Magnetic moments of Mn2V2CP2 (P-62m)

The starting structure is that of V4CP2 (P-62m), with the V on one of its sites replaced by Mn.

Method
VASP relaxed the atoms and the lattice in PBE, with PBE PAW potentials (C, P, V_pv, Mn_pv), a 520 eV cutoff, Gaussian smearing of 0.1 eV and 3×3×9 k-points along the computed cell's own vectors. The spins are collinear and spin–orbit coupling is left out, so no moment has an orbital part. An atom's moment is the part within a sphere round it, so the atoms' moments needn't add up to the cell's. In a test, such moments on V to Ni lay typically 0.2 to 0.4 μB from measured ordered moments. In a test, a search of spin orders like the one below ended with antiparallel spins for three in four known antiferromagnets, and with parallel ones for seven in eight ferromagnets.

Computing times, on virtual CPUs of a shared server
Method | k-points | Work | Runs | Total CPU time
PBE (VASP) | 3×3×9 | 1 cell of 21 atoms, relaxed | 5 | 1.9 h
A total includes any relaxation, mostly from another method's geometry, and further runs for band edges, spin states, other properties or references, whose cells and meshes can differ.

The PBE formation energy is against the pure elements, each relaxed by the same method, and has no fitted corrections. In a test on known compounds, such values lay typically 0.05 eV per atom from measured enthalpies, and over 0.18 in one case of ten. It doesn't show whether the crystal is stable against other compounds.

Structure
The crystal is hexagonal (P-62m). Its 21-atom cell in POSCAR format:
Mn2V2CP2
1.0
9.4473 0 0
-4.7236 8.1816 0
0 0 3.1034
C P V Mn
3 6 6 6
Direct
0 0.6664 0
0.3336 0.3336 0
0.6664 0 0
0 0 0
0.6667 0.3333 0.5
0.3333 0.6667 0.5
0 0.2851 0.5
0.7149 0.7149 0.5
0.2851 0 0.5
0.8126 0 0.5
0.1874 0.1874 0.5
0 0.8126 0.5
0 0.5305 0.5
0.4695 0.4695 0.5
0.5305 0 0.5
0.452 0.2104 0
0.7896 0.2416 0
0.7584 0.548 0
0.548 0.7584 0
0.2416 0.7896 0
0.2104 0.452 0

Spin moments in μB, in the same order of atoms:
PBE: −0.02 −0.02 −0.02 −0.02 −0.05 −0.05 −0.04 −0.04 −0.04 0.01 0.01 0.01 −0.03 −0.03 −0.03 1.93 1.93 1.93 1.93 1.93 1.93

Results
Property | Method and value
Net spin moment of the 21-atom cell | PBE gives 11.18 μB
Formation energy | PBE gives −0.567 eV/atom
Volume | PBE gives 11.42 Å³ per atom

In PBE the state given has parallel spins, and no gap or one of under 0.1 eV. Its spins started with sizes of 2.5 μB on V and 4 μB on Mn. The crystal was first relaxed from a start with parallel spins, and two other patterns of signs were then tried at that geometry. The first state is the one given. The nearest other had antiparallel spins that cancel, and lay 38 meV per atom of Mn above it. An order that wasn't tried may lie lower. The relaxation kept the symmetry of the atoms and their starting spins. Any distortions of under 0.02 Å were then averaged out.